Relaxed structures: Co2AuCu3Sn6

In Co2AuCu3Sn6, one Co atom in 6 (next to 2 Cu and 6 Sn) was replaced by Fe or Ni. All runs used one cell of 36 atoms, in which the atoms and the lattice relaxed.

Fe substituting for Co (next to 2 Cu and 6 Sn) in Co2AuCu3Sn6 (P312), 1 in 6, spin-polarized, relaxed in PBEsol:
{"group": "R32", "cell": {"a": 12.201, "c": 15.337}, "sites": [["Au", "9e", 0, 0.3336, 0.5], ["Co", "6c", 0, 0, 0.3333], ["Co", "9d", 0, 0.3329, 0], ["Cu", "3b", 0, 0, 0.5], ["Cu", "6c", 0, 0, 0.1666], ["Cu", "9d", 0, 0.6658, 0], ["Cu", "9e", 0, 0.6674, 0.5], ["Fe", "3a", 0, 0, 0], ["Sn", "18f", 0.1068, 0.2163, 0.4086], ["Sn", "18f", 0.1076, 0.2165, 0.7418], ["Sn", "18f", 0.1089, 0.8911, 0.076]]}

Ni substituting for Co (next to 2 Cu and 6 Sn) in Co2AuCu3Sn6 (P312), 1 in 6, relaxed in PBEsol:
{"group": "R32", "cell": {"a": 12.203, "c": 15.321}, "sites": [["Au", "9e", 0, 0.3331, 0.5], ["Co", "6c", 0, 0, 0.3336], ["Co", "9d", 0, 0.3331, 0], ["Cu", "3b", 0, 0, 0.5], ["Cu", "6c", 0, 0, 0.1661], ["Cu", "9d", 0, 0.6668, 0], ["Cu", "9e", 0, 0.6665, 0.5], ["Ni", "3a", 0, 0, 0], ["Sn", "18f", 0.1072, 0.2162, 0.7423], ["Sn", "18f", 0.1078, 0.2167, 0.4084], ["Sn", "18f", 0.1088, 0.2187, 0.0759]]}
